Orthorhombic CaPb2Zr3O9 from first principles

The starting structure is that of PbZrO3 (Amm2), with 1/3 of the Pb replaced by Ca in one ordered arrangement.

Method
The geometry is from PBEsol (Quantum ESPRESSO, 40 Ry cutoff) under symmetry constraints. Single-point runs followed with the hybrid PBE0@PBE (GPAW). Values from the machine-learned potential MACE-MPA-0 follow a separate relaxation.

Computing times, on virtual CPUs of a shared server
Method | k-points | One run
PBEsol (Quantum ESPRESSO) | 2×6×6 | 3 min on 8 CPUs
PBE0@PBE (GPAW) | 1×4×4 | not given
MACE-MPA-0 | n/a | under 1 s on 1 CPU
One run is the wall time to compute the 15-atom cell from scratch, at fixed geometry with those k-points, plus any analysis of its bands, orbitals and charges, which differs between methods.

A machine-learned potential finds that this structure, once disturbed, distorts and gains at least 11 meV per atom. Spin-orbit coupling is left out of the properties listed below, though the crystal holds Pb.

Structure
The crystal is orthorhombic (Amm2). Its primitive cell in POSCAR format:
CaPb2Zr3O9
1.0
0 12.2989 0
2.9091 0 -2.9991
-2.9091 0 -2.9991
O Ca Zr Pb
9 1 3 2
Direct
0.8405 0.0296 0.5673
0.8405 0.5673 0.0296
0.6676 0.5601 0.5601
0.1595 0.0296 0.5673
0.1595 0.5673 0.0296
0 0.5523 0.5523
0.5 0.0313 0.565
0.5 0.565 0.0313
0.3324 0.5601 0.5601
0 0.9324 0.9324
0.8359 0.5084 0.5084
0.1641 0.5084 0.5084
0.5 0.5104 0.5104
0.6685 0.9494 0.9494
0.3315 0.9494 0.9494

Properties
Property | PBEsol | PBE0@PBE | MACE-MPA-0
Band gap (eV) | 3.10 | 5.14 | n/a
Formation energy (eV/atom) | −2.795 | n/a | −2.824
Volume per atom (Å³) | 14.31 | n/a | 15.10

In PBEsol the gap is indirect; the valence edge is mainly O p; the conduction edge is mainly Pb p.

Stability
At 0 K, MACE-MPA-0 finds it unstable, with imaginary vibration at the zone centre (down to 57i cm⁻¹).